Relaxed structures: Fe3PdNi4

One point defect at a time was put into Fe3PdNi4: Pd-on-Fe antisite (site 1 of 3); Fe vacancy (site 2 of 3). The perfect cell has 32 atoms. Its lattice was held, and the atoms relaxed.

Fe3PdNi4 (Pmma), spin-polarized, relaxed in r2SCAN:
{"group": "Pmma", "cell": {"a": 8.278, "b": 5.12, "c": 4.391}, "sites": [["Fe", "2a", 0, 0, 0], ["Fe", "2e", 0.25, 0, 0.3355], ["Fe", "2f", 0.25, 0.5, 0.3432], ["Ni", "4h", 0, 0.2414, 0.5], ["Ni", "4k", 0.25, 0.2491, 0.8282], ["Pd", "2b", 0, 0.5, 0]]}

Fe3PdNi4 (Pmma), spin-polarized, relaxed in PBEsol:
{"group": "Pmma", "cell": {"a": 8.179, "b": 5.074, "c": 4.36}, "sites": [["Fe", "2a", 0, 0, 0], ["Fe", "2e", 0.25, 0, 0.3316], ["Fe", "2f", 0.25, 0.5, 0.345], ["Ni", "4h", 0, 0.2414, 0.5], ["Ni", "4k", 0.25, 0.2458, 0.8281], ["Pd", "2b", 0, 0.5, 0]]}

A neutral Pd-on-Fe antisite (site 1 of 3) in Fe3PdNi4 (Pmma), 32-atom cell, spin-polarized, relaxed in r2SCAN:
{"group": "C2/m", "cell": {"a": 8.782, "b": 10.24, "c": 8.278, "beta": 90.0}, "sites": [["Fe", "2a", 0, 0, 0], ["Fe", "2b", 0, 0.5, 0], ["Fe", "2d", 0, 0.5, 0.5], ["Fe", "4i", 0.1658, 0.5, 0.7522], ["Fe", "4i", 0.1694, 0, 0.7544], ["Fe", "8j", 0.1712, 0.2503, 0.7505], ["Ni", "8j", 0.0867, 0.3763, 0.2486], ["Ni", "8j", 0.087, 0.1251, 0.2478], ["Ni", "8j", 0.2491, 0.3785, 0.501], ["Ni", "8j", 0.2498, 0.1211, 0.0002], ["Pd", "2c", 0, 0, 0.5], ["Pd", "4g", 0, 0.2504, 0], ["Pd", "4h", 0, 0.2561, 0.5]]}

A neutral Pd-on-Fe antisite (site 1 of 3) in Fe3PdNi4 (Pmma), 32-atom cell, spin-polarized, relaxed in PBEsol:
{"group": "C2/m", "cell": {"a": 8.721, "b": 10.148, "c": 8.179, "beta": 90.0}, "sites": [["Fe", "2a", 0, 0, 0], ["Fe", "2b", 0, 0.5, 0], ["Fe", "2d", 0, 0.5, 0.5], ["Fe", "4i", 0.1655, 0.5, 0.7509], ["Fe", "4i", 0.1685, 0, 0.7547], ["Fe", "8j", 0.1727, 0.2498, 0.7503], ["Ni", "8j", 0.0856, 0.378, 0.2485], ["Ni", "8j", 0.0867, 0.1241, 0.247], ["Ni", "8j", 0.2484, 0.3781, 0.5004], ["Ni", "8j", 0.2498, 0.379, 0.9997], ["Pd", "2c", 0, 0, 0.5], ["Pd", "4g", 0, 0.2503, 0], ["Pd", "4h", 0, 0.2556, 0.5]]}

A neutral Fe vacancy (site 2 of 3) in Fe3PdNi4 (Pmma), 32-atom cell, spin-polarized, relaxed in r2SCAN:
{"group": "Amm2", "cell": {"a": 8.278, "b": 10.24, "c": 8.782}, "sites": [["Fe", "2a", 0, 0, 0.3323], ["Fe", "2a", 0, 0, 0.8266], ["Fe", "2b", 0.5, 0, 0.6704], ["Fe", "4c", 0.2472, 0, 0.4993], ["Fe", "4c", 0.2673, 0, 0.0089], ["Fe", "4d", 0, 0.2434, 0.3249], ["Fe", "4e", 0.5, 0.2347, 0.1721], ["Ni", "4d", 0, 0.1213, 0.0793], ["Ni", "4d", 0, 0.1249, 0.5862], ["Ni", "4e", 0.5, 0.1226, 0.4182], ["Ni", "4e", 0.5, 0.1289, 0.9059], ["Ni", "8f", 0.2495, 0.1208, 0.7517], ["Ni", "8f", 0.2503, 0.1195, 0.2511], ["Pd", "8f", 0.2502, 0.2496, 0.001]]}

A neutral Fe vacancy (site 2 of 3) in Fe3PdNi4 (Pmma), 32-atom cell, spin-polarized, relaxed in PBEsol:
{"group": "Amm2", "cell": {"a": 8.179, "b": 10.148, "c": 8.721}, "sites": [["Fe", "2a", 0, 0, 0.3337], ["Fe", "2a", 0, 0, 0.8318], ["Fe", "2b", 0.5, 0, 0.6656], ["Fe", "4c", 0.252, 0, 0.4996], ["Fe", "4c", 0.2609, 0, 0.0063], ["Fe", "4d", 0, 0.2482, 0.3258], ["Fe", "4e", 0.5, 0.2478, 0.173], ["Ni", "4d", 0, 0.1216, 0.0827], ["Ni", "4d", 0, 0.1229, 0.5842], ["Ni", "4e", 0.5, 0.1219, 0.4126], ["Ni", "4e", 0.5, 0.1247, 0.9117], ["Ni", "8f", 0.2494, 0.1203, 0.7513], ["Ni", "8f", 0.2499, 0.1199, 0.2505], ["Pd", "8f", 0.2508, 0.2495, 0.001]]}
